Relaxed structures: Au3Ag2

The outermost plane of Ag on both faces of a (001) film of Au3Ag2 was replaced by Cu, Zn or Cd. The film has 5 atoms in its cell. They relaxed, at the in-plane lattice that an earlier step gave it.

A (001) film of Au3Ag2, about 7 Å thick ({110} on the underlying cubic axes), relaxed in PBEsol (VASP):
5
Lattice="4.091 0 0 0 2.8542 0 0 0 18.7435" pbc="T T F"
Ag 2.045 1.427 6.578
Au 0 0 7.862
Au 2.045 1.427 9.372
Au 0 0 10.882
Ag 2.045 1.427 12.165

A (001) film of Au3Ag2, about 7 Å thick ({110} on the underlying cubic axes), with Cu for the outermost Ag, relaxed in PBEsol (VASP):
5
Lattice="4.091 0 0 0 2.8542 0 0 0 18.6075" pbc="T T F"
Cu 2.045 1.427 6.794
Au 0 0 7.617
Au 2.045 1.427 9.304
Au 0 0 10.991
Cu 2.045 1.427 11.814

A (001) film of Au3Ag2, about 7 Å thick ({110} on the underlying cubic axes), with Zn for the outermost Ag, relaxed in PBEsol (VASP):
5
Lattice="4.091 0 0 0 2.8542 0 0 0 18.6075" pbc="T T F"
Zn 2.045 1.427 6.705
Au 0 0 7.576
Au 2.045 1.427 9.304
Au 0 0 11.031
Zn 2.045 1.427 11.903

A (001) film of Au3Ag2, about 7 Å thick ({110} on the underlying cubic axes), with Cd for the outermost Ag, relaxed in PBEsol (VASP):
5
Lattice="4.091 0 0 0 2.8542 0 0 0 18.6075" pbc="T T F"
Cd 2.045 1.427 6.33
Au 0 0 7.758
Au 2.045 1.427 9.304
Au 0 0 10.85
Cd 2.045 1.427 12.278
